Relaxed structures: Co2NiSi6

In Co2NiSi6, every Co atom was replaced by Ti, Ru, Pd or Ir. Each began in the structure of Co2NiSi6, and the atoms and the lattice relaxed within its symmetry.

Ti2NiSi6 (I4/mmm), relaxed in PBEsol (VASP):
{"group": "I4/mmm", "cell": {"a": 3.52, "c": 21.737}, "sites": [["Ni", "2b", 0, 0, 0.5], ["Si", "4d", 0, 0.5, 0.25], ["Si", "8g", 0, 0.5, 0.0708], ["Ti", "4e", 0, 0, 0.1589]]}

Ru2NiSi6 (I4/mmm), unstable to distortion according to a learned potential, relaxed in r2SCAN (VASP):
{"group": "I4/mmm", "cell": {"a": 3.796, "c": 17.741}, "sites": [["Ni", "2b", 0, 0, 0.5], ["Ru", "4e", 0, 0, 0.1612], ["Si", "4d", 0, 0.5, 0.25], ["Si", "8g", 0, 0.5, 0.0761]]}

Pd2NiSi6 (I4/mmm), relaxed in r2SCAN (VASP):
{"group": "I4/mmm", "cell": {"a": 3.872, "c": 17.974}, "sites": [["Ni", "2b", 0, 0, 0.5], ["Pd", "4e", 0, 0, 0.161], ["Si", "4d", 0, 0.5, 0.25], ["Si", "8g", 0, 0.5, 0.0745]]}

Ir2NiSi6 (I4/mmm), relaxed in r2SCAN (VASP):
{"group": "I4/mmm", "cell": {"a": 3.941, "c": 16.838}, "sites": [["Ir", "4e", 0, 0, 0.1612], ["Ni", "2b", 0, 0, 0.5], ["Si", "4d", 0, 0.5, 0.25], ["Si", "8g", 0, 0.5, 0.0771]]}

Ru2NiSi6 (I4/mmm), held on the lattice of Co2NiSi6, relaxed in r2SCAN (VASP):
{"group": "I4/mmm", "cell": {"a": 3.765, "c": 15.981}, "sites": [["Ni", "2b", 0, 0, 0.5], ["Ru", "4e", 0, 0, 0.1622], ["Si", "4d", 0, 0.5, 0.25], ["Si", "8g", 0, 0.5, 0.0773]]}

Ru2NiSi6 (I4/mmm), held on the lattice of Co2NiSi6, relaxed in PBEsol (VASP):
{"group": "I4/mmm", "cell": {"a": 3.764, "c": 15.995}, "sites": [["Ni", "2b", 0, 0, 0.5], ["Ru", "4e", 0, 0, 0.1623], ["Si", "4d", 0, 0.5, 0.25], ["Si", "8g", 0, 0.5, 0.0774]]}
